Relaxed structures: ZrS

In ZrS, one Zr atom in 16 was replaced by Ti or Hf. All runs used one cell of 32 atoms, in which the atoms and the lattice relaxed.

ZrS (P4/nmm), relaxed in r2SCAN+D3(BJ)-ATM:
{"group": "P4/nmm", "origin": 2, "cell": {"a": 3.59, "c": 5.514}, "sites": [["S", "2c", 0.25, 0.25, 0.701], ["Zr", "2c", 0.25, 0.25, 0.187]]}

Ti substituting for Zr in ZrS (P4/nmm), 1 in 16, relaxed in r2SCAN:
{"group": "I4mm", "cell": {"a": 10.151, "c": 11.09}, "sites": [["S", "2a", 0, 0, 0.229], ["S", "2a", 0, 0, 0.7325], ["S", "4b", 0, 0.5, 0.2241], ["S", "8c", 0.2498, 0.2498, 0.7264], ["S", "8d", 0, 0.2421, 0.0221], ["S", "8d", 0, 0.2502, 0.5246], ["Ti", "2a", 0, 0, 0.9601], ["Zr", "2a", 0, 0, 0.4698], ["Zr", "4b", 0, 0.5, 0.4685], ["Zr", "8c", 0.2498, 0.2498, 0.4682], ["Zr", "8d", 0, 0.2505, 0.7824], ["Zr", "8d", 0, 0.2507, 0.2821]]}

Ti substituting for Zr in ZrS (P4/nmm), 1 in 16, relaxed in PBEsol:
{"group": "I4mm", "cell": {"a": 10.073, "c": 10.811}, "sites": [["S", "2a", 0, 0, 0.2248], ["S", "2a", 0, 0, 0.7323], ["S", "4b", 0, 0.5, 0.225], ["S", "8c", 0.2499, 0.2499, 0.7262], ["S", "8d", 0, 0.2421, 0.0228], ["S", "8d", 0, 0.2503, 0.5248], ["Ti", "2a", 0, 0, 0.963], ["Zr", "2a", 0, 0, 0.4718], ["Zr", "4b", 0, 0.5, 0.4714], ["Zr", "8c", 0.2498, 0.2498, 0.4707], ["Zr", "8d", 0, 0.25, 0.7799], ["Zr", "8d", 0, 0.2502, 0.2795]]}

Ti substituting for Zr in ZrS (P4/nmm), 1 in 16, relaxed in r2SCAN+D3(BJ)-ATM:
{"group": "I4mm", "cell": {"a": 10.124, "c": 11.01}, "sites": [["S", "2a", 0, 0, 0.2278], ["S", "2a", 0, 0, 0.7322], ["S", "4b", 0, 0.5, 0.2235], ["S", "8c", 0.2498, 0.2498, 0.7259], ["S", "8d", 0, 0.2421, 0.0229], ["S", "8d", 0, 0.2502, 0.5252], ["Ti", "2a", 0, 0, 0.9609], ["Zr", "2a", 0, 0, 0.4701], ["Zr", "4b", 0, 0.5, 0.4692], ["Zr", "8c", 0.2498, 0.2498, 0.4686], ["Zr", "8d", 0, 0.2504, 0.7819], ["Zr", "8d", 0, 0.2506, 0.2814]]}

Ti substituting for Zr in ZrS (P4/nmm), 1 in 16, relaxed in HSE06:
{"group": "I4mm", "cell": {"a": 10.087, "c": 11.036}, "sites": [["S", "2a", 0, 0, 0.2311], ["S", "2a", 0, 0, 0.7286], ["S", "4b", 0, 0.5, 0.2244], ["S", "8c", 0.2499, 0.2499, 0.7262], ["S", "8d", 0, 0.2411, 0.0224], ["S", "8d", 0, 0.251, 0.5253], ["Ti", "2a", 0, 0, 0.9563], ["Zr", "2a", 0, 0, 0.4713], ["Zr", "4b", 0, 0.5, 0.4683], ["Zr", "8c", 0.2489, 0.2489, 0.4676], ["Zr", "8d", 0, 0.2484, 0.7825], ["Zr", "8d", 0, 0.2513, 0.2828]]}

Ti substituting for Zr in ZrS (P4/nmm), 1 in 16, relaxed in HISS:
{"group": "I4mm", "cell": {"a": 10.048, "c": 11.131}, "sites": [["S", "2a", 0, 0, 0.2316], ["S", "2a", 0, 0, 0.7243], ["S", "4b", 0, 0.5, 0.2237], ["S", "8c", 0.2497, 0.2497, 0.2254], ["S", "8d", 0, 0.2412, 0.0221], ["S", "8d", 0, 0.2517, 0.5269], ["Ti", "2a", 0, 0, 0.9532], ["Zr", "2a", 0, 0, 0.471], ["Zr", "4b", 0, 0.5, 0.4665], ["Zr", "8c", 0.2477, 0.2477, 0.4664], ["Zr", "8d", 0, 0.2459, 0.7835], ["Zr", "8d", 0, 0.2525, 0.2855]]}

Hf substituting for Zr in ZrS (P4/nmm), 1 in 16, relaxed in r2SCAN:
{"group": "I4mm", "cell": {"a": 10.164, "c": 11.118}, "sites": [["Hf", "2a", 0, 0, 0.9663], ["S", "2a", 0, 0, 0.2236], ["S", "2a", 0, 0, 0.7265], ["S", "4b", 0, 0.5, 0.2252], ["S", "8c", 0.2499, 0.2499, 0.2255], ["S", "8d", 0, 0.2475, 0.0244], ["S", "8d", 0, 0.2502, 0.525], ["Zr", "2a", 0, 0, 0.4679], ["Zr", "4b", 0, 0.5, 0.4681], ["Zr", "8c", 0.2494, 0.2494, 0.4676], ["Zr", "8d", 0, 0.2495, 0.7823], ["Zr", "8d", 0, 0.2498, 0.2825]]}

Hf substituting for Zr in ZrS (P4/nmm), 1 in 16, relaxed in PBEsol:
{"group": "I4mm", "cell": {"a": 10.089, "c": 10.841}, "sites": [["Hf", "2a", 0, 0, 0.9692], ["S", "2a", 0, 0, 0.223], ["S", "2a", 0, 0, 0.7261], ["S", "4b", 0, 0.5, 0.2255], ["S", "8c", 0.2499, 0.2499, 0.2255], ["S", "8d", 0, 0.248, 0.0245], ["S", "8d", 0, 0.2501, 0.5248], ["Zr", "2a", 0, 0, 0.4704], ["Zr", "4b", 0, 0.5, 0.4707], ["Zr", "8c", 0.2496, 0.2496, 0.4702], ["Zr", "8d", 0, 0.2495, 0.7798], ["Zr", "8d", 0, 0.2496, 0.28]]}

Hf substituting for Zr in ZrS (P4/nmm), 1 in 16, relaxed in r2SCAN+D3(BJ)-ATM:
{"group": "I4mm", "cell": {"a": 10.139, "c": 11.039}, "sites": [["Hf", "2a", 0, 0, 0.967], ["S", "2a", 0, 0, 0.223], ["S", "2a", 0, 0, 0.7262], ["S", "4b", 0, 0.5, 0.2251], ["S", "8c", 0.2498, 0.2498, 0.2252], ["S", "8d", 0, 0.2476, 0.0247], ["S", "8d", 0, 0.2502, 0.5252], ["Zr", "2a", 0, 0, 0.4685], ["Zr", "4b", 0, 0.5, 0.4686], ["Zr", "8c", 0.2494, 0.2494, 0.4682], ["Zr", "8d", 0, 0.2494, 0.7818], ["Zr", "8d", 0, 0.2498, 0.282]]}

Hf substituting for Zr in ZrS (P4/nmm), 1 in 16, relaxed in HSE06:
{"group": "I4mm", "cell": {"a": 10.102, "c": 11.069}, "sites": [["Hf", "2a", 0, 0, 0.9657], ["S", "2a", 0, 0, 0.2234], ["S", "2a", 0, 0, 0.7246], ["S", "4b", 0, 0.5, 0.2253], ["S", "8c", 0.2497, 0.2497, 0.2247], ["S", "8d", 0, 0.2481, 0.025], ["S", "8d", 0, 0.2504, 0.5256], ["Zr", "2a", 0, 0, 0.4679], ["Zr", "4b", 0, 0.5, 0.4672], ["Zr", "8c", 0.249, 0.249, 0.4671], ["Zr", "8d", 0, 0.2491, 0.7826], ["Zr", "8d", 0, 0.2501, 0.2833]]}

Hf substituting for Zr in ZrS (P4/nmm), 1 in 16, relaxed in HISS:
{"group": "I4mm", "cell": {"a": 10.078, "c": 11.117}, "sites": [["Hf", "2a", 0, 0, 0.9643], ["S", "2a", 0, 0, 0.2241], ["S", "2a", 0, 0, 0.7245], ["S", "4b", 0, 0.5, 0.2245], ["S", "8c", 0.2495, 0.2495, 0.2245], ["S", "8d", 0, 0.2477, 0.0249], ["S", "8d", 0, 0.2505, 0.5258], ["Zr", "2a", 0, 0, 0.4678], ["Zr", "4b", 0, 0.5, 0.4666], ["Zr", "8c", 0.2485, 0.2485, 0.4663], ["Zr", "8d", 0, 0.2489, 0.7833], ["Zr", "8d", 0, 0.2508, 0.2845]]}
